Relaxed structures: MnRu5Si4

In MnRu5Si4, every Mn atom was replaced by Mo or W. Each began in the structure of MnRu5Si4, and the atoms and the lattice relaxed within its symmetry.

MnRu5Si4 (P4/mmm), spin-polarized, not the ground state, relaxed in MS-B86bl (VASP):
{"group": "P4/mmm", "cell": {"a": 2.92, "c": 14.762}, "sites": [["Mn", "1a", 0, 0, 0], ["Ru", "1d", 0.5, 0.5, 0.5], ["Ru", "2h", 0.5, 0.5, 0.1094], ["Ru", "2h", 0.5, 0.5, 0.3038], ["Si", "2g", 0, 0, 0.2003], ["Si", "2g", 0, 0, 0.4006]]}

WRu5Si4 (P4/mmm), relaxed in PBEsol (our DFT code):
{"group": "P4/mmm", "cell": {"a": 2.878, "c": 15.358}, "sites": [["Ru", "1d", 0.5, 0.5, 0.5], ["Ru", "2h", 0.5, 0.5, 0.1218], ["Ru", "2h", 0.5, 0.5, 0.3109], ["Si", "2g", 0, 0, 0.2102], ["Si", "2g", 0, 0, 0.4038], ["W", "1a", 0, 0, 0]]}

WRu5Si4 (P4/mmm), relaxed in MS-B86bl (VASP):
{"group": "P4/mmm", "cell": {"a": 2.885, "c": 15.386}, "sites": [["Ru", "1d", 0.5, 0.5, 0.5], ["Ru", "2h", 0.5, 0.5, 0.1218], ["Ru", "2h", 0.5, 0.5, 0.3108], ["Si", "2g", 0, 0, 0.2105], ["Si", "2g", 0, 0, 0.4039], ["W", "1a", 0, 0, 0]]}

WRu5Si4 (P4/mmm), relaxed in HSE06 (our DFT code):
{"group": "P4/mmm", "cell": {"a": 2.87, "c": 15.326}, "sites": [["Ru", "1d", 0.5, 0.5, 0.5], ["Ru", "2h", 0.5, 0.5, 0.1227], ["Ru", "2h", 0.5, 0.5, 0.3115], ["Si", "2g", 0, 0, 0.2113], ["Si", "2g", 0, 0, 0.4042], ["W", "1a", 0, 0, 0]]}
